Relaxed structures: SrNiO3

In SrNiO3, every Ni atom was replaced by Pd or Pt. Each began in the structure of SrNiO3, and the atoms and the lattice relaxed within its symmetry.

SrNiO3 (P63/mmc), unstable to distortion according to a learned potential, relaxed in vdW-DF3-opt1 (Quantum ESPRESSO):
{"group": "P6_3/mmc", "cell": {"a": 5.334, "c": 4.749}, "sites": [["Ni", "2a", 0, 0, 0], ["O", "6h", 0.1563, 0.3126, 0.75], ["Sr", "2c", "1/3", "2/3", 0.25]]}

SrPdO3 (P63/mmc), unstable to distortion according to a learned potential, relaxed in PBEsol (our DFT code):
{"group": "P6_3/mmc", "cell": {"a": 5.399, "c": 5.274}, "sites": [["O", "6h", 0.161, 0.3221, 0.75], ["Pd", "2a", 0, 0, 0], ["Sr", "2c", "1/3", "2/3", 0.25]]}

SrPdO3 (P63/mmc), unstable to distortion according to a learned potential, relaxed in r2SCAN (our DFT code):
{"group": "P6_3/mmc", "cell": {"a": 5.455, "c": 5.253}, "sites": [["O", "6h", 0.1606, 0.3211, 0.75], ["Pd", "2a", 0, 0, 0], ["Sr", "2c", "1/3", "2/3", 0.25]]}

SrPdO3 (P63/mmc), unstable to distortion according to a learned potential, relaxed in vdW-DF3-opt1 (Quantum ESPRESSO):
{"group": "P6_3/mmc", "cell": {"a": 5.404, "c": 5.295}, "sites": [["O", "6h", 0.1631, 0.3261, 0.75], ["Pd", "2a", 0, 0, 0], ["Sr", "2c", "1/3", "2/3", 0.25]]}

SrPdO3 (P63/mmc), unstable to distortion according to a learned potential, relaxed in r2SCAN+rVV10 (our DFT code):
{"group": "P6_3/mmc", "cell": {"a": 5.423, "c": 5.228}, "sites": [["O", "6h", 0.1617, 0.3234, 0.75], ["Pd", "2a", 0, 0, 0], ["Sr", "2c", "1/3", "2/3", 0.25]]}

SrPtO3 (P63/mmc), unstable to distortion according to a learned potential, relaxed in PBEsol (our DFT code):
{"group": "P6_3/mmc", "cell": {"a": 5.367, "c": 5.55}, "sites": [["O", "6h", 0.1585, 0.3169, 0.75], ["Pt", "2a", 0, 0, 0], ["Sr", "2c", "1/3", "2/3", 0.25]]}

SrPtO3 (P63/mmc), unstable to distortion according to a learned potential, relaxed in r2SCAN (our DFT code):
{"group": "P6_3/mmc", "cell": {"a": 5.422, "c": 5.516}, "sites": [["O", "6h", 0.1582, 0.3165, 0.75], ["Pt", "2a", 0, 0, 0], ["Sr", "2c", "1/3", "2/3", 0.25]]}

SrPtO3 (P63/mmc), unstable to distortion according to a learned potential, relaxed in vdW-DF3-opt1 (Quantum ESPRESSO):
{"group": "P6_3/mmc", "cell": {"a": 5.368, "c": 5.548}, "sites": [["O", "6h", 0.1602, 0.3203, 0.75], ["Pt", "2a", 0, 0, 0], ["Sr", "2c", "1/3", "2/3", 0.25]]}

SrPtO3 (P63/mmc), unstable to distortion according to a learned potential, relaxed in r2SCAN+rVV10 (our DFT code):
{"group": "P6_3/mmc", "cell": {"a": 5.389, "c": 5.492}, "sites": [["O", "6h", 0.1594, 0.3189, 0.75], ["Pt", "2a", 0, 0, 0], ["Sr", "2c", "1/3", "2/3", 0.25]]}

SrPdO3 (P63/mmc), held on the lattice of SrNiO3, relaxed in HSE06 (our DFT code):
{"group": "P6_3/mmc", "cell": {"a": 5.384, "c": 4.733}, "sites": [["O", "6h", 0.1668, 0.3336, 0.75], ["Pd", "2a", 0, 0, 0], ["Sr", "2c", "1/3", "2/3", 0.25]]}

SrPdO3 (P63/mmc), held on the lattice of SrNiO3, relaxed in PBEsol (our DFT code):
{"group": "P6_3/mmc", "cell": {"a": 5.331, "c": 4.745}, "sites": [["O", "6h", 0.1703, 0.3407, 0.75], ["Pd", "2a", 0, 0, 0], ["Sr", "2c", "1/3", "2/3", 0.25]]}

SrPdO3 (P63/mmc), held on the lattice of SrNiO3, relaxed in r2SCAN (our DFT code):
{"group": "P6_3/mmc", "cell": {"a": 5.378, "c": 4.735}, "sites": [["O", "6h", 0.1695, 0.339, 0.75], ["Pd", "2a", 0, 0, 0], ["Sr", "2c", "1/3", "2/3", 0.25]]}

SrPdO3 (P63/mmc), held on the lattice of SrNiO3, relaxed in vdW-DF3-opt1 (Quantum ESPRESSO):
{"group": "P6_3/mmc", "cell": {"a": 5.334, "c": 4.749}, "sites": [["O", "6h", 0.1725, 0.3451, 0.75], ["Pd", "2a", 0, 0, 0], ["Sr", "2c", "1/3", "2/3", 0.25]]}

SrPdO3 (P63/mmc), held on the lattice of SrNiO3, relaxed in r2SCAN+rVV10 (our DFT code):
{"group": "P6_3/mmc", "cell": {"a": 5.348, "c": 4.716}, "sites": [["O", "6h", 0.1705, 0.3411, 0.75], ["Pd", "2a", 0, 0, 0], ["Sr", "2c", "1/3", "2/3", 0.25]]}
